CdSnSb2 (R3m)

The starting structure is that of InAs (F-43m), with As replaced by Sb and In replaced by equal parts of Cd and Sn in one ordered arrangement.

Method
VASP relaxed the cell in PBE, with PBE PAW potentials (Cd, Sn_d, Sb), a 450 eV cutoff, Gaussian smearing of 0.1 eV. A copy was also relaxed with the machine-learned potential PET-OMAD-S.

Computing times, on virtual CPUs of a shared server
Method | k-points | One run
PBE (VASP) | 9×9×9 | 1.7 min on 1 CPU
PET-OMAD-S | n/a | under 1 s on 1 CPU
One run is the wall time to compute the 4-atom cell from scratch, at fixed geometry with those k-points, plus any analysis of its bands, orbitals and charges, which differs between methods.

The density of states is a broadened average over interpolated bands, and can be 20% or more from the value at the Fermi level itself. The Fermi velocity is from interpolated bands, which at times puts it 10 to 20% too low.

Structure
Trigonal, R3m (No. 160, hexagonal axes), with a = 4.703 Å, c = 22.757 Å
Cd 3a (0, 0, 0.8663)
Sn 3a (0, 0, 0.3817)
Sb 3a (0, 0, 0.9960), 3a (0, 0, 0.5060)

Stability
At 0 K, PBE finds no imaginary vibration at the zone centre.

Properties
Property | PBE | PET-OMAD-S
Formation energy (eV/atom) | −0.004 | 0.037
Volume per atom (Å³) | 36.32 | 34.26
Bulk modulus (GPa) | n/a | 41
Density of states at E_F (states/eV per atom) | 0.24 | n/a
Highest phonon at Γ (cm⁻¹) | 174 | 186
Mean Fermi velocity (10⁵ m/s) | 4.3 | n/a

It has no band gap in PBE.